Tetragonal Sr3ZrTiO7 from first principles

The starting structure is that of Sr3Ti2O7 (I4/mmm), with half of the Ti replaced by Zr in one ordered arrangement.

Method
Structure relaxed by PBEsol in the program VASP. Also run on that structure: r2SCAN (VASP). Relaxed separately: the machine-learned potential MACE-MPA-0.

Computing times, on virtual CPUs of a shared server
Method | k-points | One run
PBEsol (VASP) | 7×7×7 | 5 min on 1 CPU
r2SCAN (VASP) | 7×7×7 | 5.2 min on 2 CPUs
MACE-MPA-0 | n/a | under 1 s on 1 CPU
One run is the wall time to compute the 12-atom cell from scratch, at fixed geometry with those k-points, plus any analysis of its bands, orbitals and charges, which differs between methods.

A machine-learned potential finds that this structure, once disturbed, distorts and gains at least 20 meV per atom.

Properties
Property | Method and value
Band gap (eV) | PBEsol gives 1.83, r2SCAN gives 2.29
Formation energy (eV/atom) | PBEsol gives −3.234, MACE-MPA-0 gives −3.240
Volume per atom (Å³) | PBEsol gives 13.84, MACE-MPA-0 gives 14.44
Harmonic-mean electron mass (m_e) | PBEsol gives 0.662
Harmonic-mean hole mass (m_e) | PBEsol gives 1.40

In PBEsol the gap is indirect; the valence edge is mainly O p; the conduction edge is mainly Ti d.

Stability
At 0 K, MACE-MPA-0 finds it unstable, with imaginary vibration at the zone centre (down to 197i cm⁻¹).

Structure
The crystal is tetragonal (I4mm). Its primitive cell in extended XYZ format, in Å:
12
Lattice="0 -4.027 0 -4.027 0 0 2.0135 -2.0135 -10.2425" pbc="T T T"
O 0 -2.014 -2.001
O 0 -4.027 -3.956
O 0 -4.027 -0.103
O 0 -2.014 -8.258
O -2.014 -4.027 -8.258
O -2.014 -4.027 -2.001
O -2.014 -2.014 -6.133
Ti 0 -4.027 -2.042
Sr -2.014 -2.014 -3.722
Sr -2.014 -2.014 -0.123
Sr 0 -4.027 -6.387
Zr -2.014 -2.014 -8.228

Zr has 6 O at 2.01 to 2.12 Å; Ti has 6 O at 1.91 to 2.01 Å.